Relaxed structures: Al7P6Sb

One point defect at a time was put into Al7P6Sb: P-on-Sb antisite; P interstitial. The perfect cell has 56 atoms. Its lattice was held, and the atoms relaxed.

A neutral P-on-Sb antisite in Al7P6Sb (R3), 56-atom cell, relaxed in r2SCAN:
{"group": "R3", "cell": {"a": 10.423, "c": 38.609}, "sites": [["Al", "3a", 0, 0, 0.1122], ["Al", "3a", 0, 0, 0.3624], ["Al", "3a", 0, 0, 0.6123], ["Al", "3a", 0, 0, 0.8571], ["Al", "9b", 0.0478, 0.237, 0.7732], ["Al", "9b", 0.0509, 0.2573, 0.0222], ["Al", "9b", 0.0537, 0.2574, 0.2714], ["Al", "9b", 0.0544, 0.2574, 0.5215], ["Al", "9b", 0.1395, 0.7112, 0.3576], ["Al", "9b", 0.14, 0.7122, 0.8576], ["Al", "9b", 0.1417, 0.7108, 0.6072], ["Al", "9b", 0.1423, 0.7169, 0.1079], ["P", "3a", 0, 0, 0.7945], ["P", "9b", 0.043, 0.2327, 0.7111], ["P", "9b", 0.0433, 0.2367, 0.9604], ["P", "9b", 0.0446, 0.2369, 0.2099], ["P", "9b", 0.0503, 0.2414, 0.46], ["P", "9b", 0.1395, 0.7103, 0.2957], ["P", "9b", 0.1416, 0.7127, 0.0461], ["P", "9b", 0.1418, 0.7165, 0.7959], ["P", "9b", 0.1437, 0.7102, 0.5449], ["Sb", "3a", 0, 0, 0.0447], ["Sb", "3a", 0, 0, 0.2946], ["Sb", "3a", 0, 0, 0.5446]]}

A neutral P-on-Sb antisite in Al7P6Sb (R3), 56-atom cell, relaxed in PBEsol:
{"group": "R3", "cell": {"a": 10.402, "c": 38.539}, "sites": [["Al", "3a", 0, 0, 0.1123], ["Al", "3a", 0, 0, 0.3626], ["Al", "3a", 0, 0, 0.6125], ["Al", "3a", 0, 0, 0.857], ["Al", "9b", 0.0477, 0.2369, 0.7732], ["Al", "9b", 0.0512, 0.2578, 0.0222], ["Al", "9b", 0.0541, 0.2579, 0.2713], ["Al", "9b", 0.0548, 0.2578, 0.5214], ["Al", "9b", 0.1393, 0.7111, 0.3576], ["Al", "9b", 0.1398, 0.712, 0.8576], ["Al", "9b", 0.1417, 0.7106, 0.6072], ["Al", "9b", 0.1423, 0.7172, 0.108], ["P", "3a", 0, 0, 0.7945], ["P", "9b", 0.0429, 0.2325, 0.711], ["P", "9b", 0.0432, 0.2367, 0.9604], ["P", "9b", 0.0445, 0.2368, 0.2098], ["P", "9b", 0.0506, 0.2415, 0.4599], ["P", "9b", 0.1391, 0.7101, 0.2957], ["P", "9b", 0.1413, 0.7126, 0.0462], ["P", "9b", 0.142, 0.7169, 0.7959], ["P", "9b", 0.1437, 0.7101, 0.545], ["Sb", "3a", 0, 0, 0.0446], ["Sb", "3a", 0, 0, 0.2947], ["Sb", "3a", 0, 0, 0.5447]]}

A neutral P interstitial in Al7P6Sb (R3), 56-atom cell, relaxed in r2SCAN:
57
Lattice="5.2115 9.0266 0 10.423 0 0 0 6.0177 -12.8696" pbc="T T T"
P 4.743 6.125 -11.84
P 11.652 13.9 -11.749
P 8.183 11.73 -11.462
P 11.871 10.336 -11.446
P 8.817 7.899 -11.338
Sb 5.127 9.194 -11.333
P 4.476 12.949 -11.338
P 1.913 6.596 -11.227
Al 10.433 12.075 -10.841
Al 8.321 5.714 -10.595
Al 6.694 13.375 -10.573
Al 10.982 8.344 -10.545
Al 7.532 9.646 -10.456
Al 13.928 11.008 -10.444
Al 3.874 7.181 -10.079
P 1.448 4.346 -8.201
P 8.163 5.701 -8.227
P 11.146 8.276 -8.167
Sb 10.427 12.153 -8.228
P 7.426 9.531 -8.09
P 14.143 10.847 -8.082
P 4.378 7.02 -7.859
Al 10.409 6.103 -7.565
Al 6.699 7.385 -7.361
Al 7.598 3.583 -7.263
Al 3.567 4.88 -7.255
Al 9.619 9.846 -7.253
Al 5.955 11.257 -7.34
Al 13.316 8.76 -7.248
Sb 10.453 6.038 -4.97
P 6.683 7.33 -4.991
P 5.992 11.196 -4.965
P 7.466 3.46 -4.897
P 3.793 4.711 -4.915
P 13.406 8.688 -4.899
P 9.671 9.945 -4.887
Al 6.004 5.191 -4.152
Al 5.24 9.065 -4.25
Al 2.976 2.603 -4.115
Al 12.885 6.481 -4.14
Al 8.821 7.872 -4.106
Al 11.91 10.361 -4.13
Al 9.661 3.731 -4.046
P 6.739 1.283 -1.771
P 6.025 5.138 -1.772
P 12.794 6.312 -1.814
P 9.038 7.693 -1.771
P 3.03 2.554 -1.735
P 9.705 3.876 -1.677
Sb 5.407 9.05 -1.632
Al 11.346 8.061 -1.205
Al 5.246 3 -1.091
Al 11.961 4.242 -0.962
Al 8.222 5.603 -0.984
Al 8.88 1.819 -0.853
Al 4.496 6.734 -0.863
Al 2.712 0.436 -0.638

A neutral P interstitial in Al7P6Sb (R3), 56-atom cell, relaxed in PBEsol:
57
Lattice="5.2009 9.0083 0 10.4019 0 0 0 6.0055 -12.8462" pbc="T T T"
P 4.979 6.533 -11.939
P 11.54 13.893 -11.699
P 11.814 10.301 -11.426
P 8.144 11.7 -11.44
P 8.765 7.872 -11.333
Sb 5.11 9.247 -11.326
P 4.439 12.903 -11.314
P 1.864 6.519 -11.217
Al 10.376 12.037 -10.797
Al 8.271 5.684 -10.601
Al 10.933 8.298 -10.53
Al 6.64 13.301 -10.535
Al 7.523 9.629 -10.426
Al 13.825 10.999 -10.394
Al 3.809 7.136 -10.103
P 1.435 4.318 -8.172
P 8.14 5.67 -8.229
P 11.127 8.234 -8.161
Sb 10.404 12.093 -8.191
P 7.412 9.496 -8.069
P 14.113 10.802 -8.055
P 4.382 6.978 -7.884
Al 10.374 6.075 -7.55
Al 6.69 7.349 -7.357
Al 13.296 8.708 -7.252
Al 5.943 11.216 -7.318
Al 7.588 3.567 -7.245
Al 3.557 4.856 -7.244
Al 9.602 9.79 -7.223
P 6.674 7.317 -4.987
P 7.455 3.453 -4.887
P 3.789 4.697 -4.908
Sb 10.421 6.033 -4.948
P 13.385 8.659 -4.903
P 9.653 9.917 -4.863
P 5.98 11.165 -4.948
Al 5.997 5.186 -4.155
Al 5.229 9.038 -4.231
Al 2.971 2.597 -4.108
Al 12.861 6.466 -4.133
Al 8.794 7.864 -4.056
Al 11.896 10.335 -4.139
Al 9.644 3.719 -4.032
P 6.748 1.277 -1.788
P 6.023 5.136 -1.786
P 12.782 6.298 -1.804
P 3.036 2.561 -1.733
P 9.694 3.872 -1.668
P 9.035 7.691 -1.712
Sb 5.436 9.033 -1.614
Al 11.344 8.044 -1.193
Al 5.263 2.995 -1.105
Al 11.945 4.24 -0.96
Al 8.207 5.59 -0.98
Al 8.874 1.81 -0.863
Al 4.5 6.718 -0.856
Al 2.749 0.473 -0.604
